Crystal record: TaTe2H (R3m)

TaTe2H was modelled from TaS2H (R3m) by replacing S by Te.

How was it computed?
We optimised the atoms and lattice with plane-wave HSE06+D3 in VASP, keeping the symmetry. We then ran RPA@r2SCAN (VASP) on the result. For comparison we relaxed it with r2SCAN+D3(BJ) (our DFT code).

Computing times, on virtual CPUs of a shared AMD EPYC server
Method | k-points | One run
HSE06+D3 (VASP) | 4×4×4 | not given
r2SCAN+D3(BJ) (our DFT code) | 10×10×10 | 61 s on 1 CPU
SCAN+rVV10 (VASP) | 10×10×10 | not given
SCAN (GPAW) | 10×10×10 | not given
DSH (VASP) | 5×5×5 | not given
G0W0@HSE06 (VASP) | 5×5×5 | not given
RPA@r2SCAN (VASP) | n/a | not given
One run is the wall time to compute the 4-atom cell from scratch, at fixed geometry with those k-points, plus any analysis of its bands, orbitals and charges, which differs between methods. One run of DSH (VASP) leaves out the run for its permittivity. Semilocal runs correct the energies, forces and stresses of HSE06+D3 (VASP) for a coarse k-mesh, and a single run's time leaves them out. The RPA's time for a cell covers about twenty starts of its program, on the primitive cell and several k-meshes, which count as one run.

Spin-orbit coupling is left out of the properties listed below, though the crystal holds Te. The RPA's numerical error is about 5 meV per atom in a crystal with a clear gap and 15 in one without, or at times three times that, so it doesn't resolve smaller differences. HSE06+D3 (VASP): In tests on layered crystals, this functional mostly had a layer's own lattice within 1%, but put the layers 2 to 3% too far apart. The HSE06+D3 k-mesh is coarse, which can put its gap about 0.1 eV off.

What does the calculation predict?
Method | Band gap (eV) | Formation energy (eV/atom) | Volume per atom (Å³) | Harmonic-mean electron mass (m_e)
HSE06+D3 | 1.80 | n/a | 20.08 | n/a
r2SCAN+D3(BJ) | 1.48 | −0.476 | 20.46 | 0.434
RPA@r2SCAN | n/a | −0.460 | n/a | n/a

In HSE06+D3 the gap is indirect. rVV10 in the program VASP disagrees on the formation energy, giving −0.324 eV/atom.

What is known of its stability?
At 0 K, HSE06+D3 finds no imaginary vibration at the zone centre.

Where are the atoms?
The crystal is trigonal (R3m). Its primitive cell in JSON:
{"lattice_angstrom": [[1.7807, 3.0843, 0.0], [-1.7807, 3.0843, 0.0], [0.0, -2.0562, 7.3123]], "species": ["H", "Te", "Te", "Ta"], "fractional": [[0.6668, 0.6668, 0.0004], [0.4206, 0.4206, 0.2618], [0.246, 0.246, 0.7381], [0.9999, 0.9999, 0.9996]]}